Computed properties of Pb3HgSe4 (Pm)

This crystal was modelled from Cd3HgTe4 (Pm; itself made from CdTe by substitution) by replacing Te by Se, then replacing Cd by Pb.

PBEsol: plane-wave DFT (Quantum ESPRESSO), gave the structure
PET-OMat-S+D3(BJ): machine-learned potential, relaxed for itself
r2SCAN+D3(BJ): meta-GGA DFT (VASP), at the PBEsol geometry

Computing times, on virtual CPUs of a shared server
Method | k-points | One run
PBEsol (Quantum ESPRESSO) | 4×6×3 | 3 min on 4 CPUs
r2SCAN+D3(BJ) (VASP) | 4×6×3 | not given
PET-OMat-S+D3(BJ) | n/a | 1.4 s on 1 CPU
One run is the wall time to compute the 8-atom cell from scratch, at fixed geometry with those k-points, plus any analysis of its bands, orbitals and charges, which differs between methods.

The cell's proportions changed by 43% as it relaxed. A machine-learned potential finds that this structure, once disturbed, distorts and gains at least 64 meV per atom. Spin-orbit coupling is left out of the properties listed below, though the crystal holds Hg and Pb.

Method | Band gap (eV) | Formation energy (eV/atom) | Volume per atom (Å³)
PBEsol | 0.00 | −0.313 | 32.83
PET-OMat-S+D3(BJ) | n/a | −0.315 | 33.77
r2SCAN+D3(BJ) | 0.13 | n/a | n/a

It has no band gap in PBEsol.

At 0 K, PET-OMat-S+D3(BJ) finds a vibration that is very soft or unstable.

The crystal is monoclinic (Pm). Its primitive cell in extended XYZ format, in Å:
8
Lattice="6.122 0 0.0079 0 -4.633 0 -0.0082 0 -9.2602" pbc="T T T"
Pb 2.675 -2.316 -6.17
Pb 5.741 -2.316 -3.059
Pb 2.656 0 -1.454
Se 2.666 0 -7.821
Se 5.61 -2.316 -6.365
Se 2.61 -2.316 -3.164
Se 5.668 0 -1.257
Hg 6.013 0 -7.708

Hg has 5 Se at 2.71 to 3.35 Å; Pb has 5 Se at 2.84 to 3.31 Å.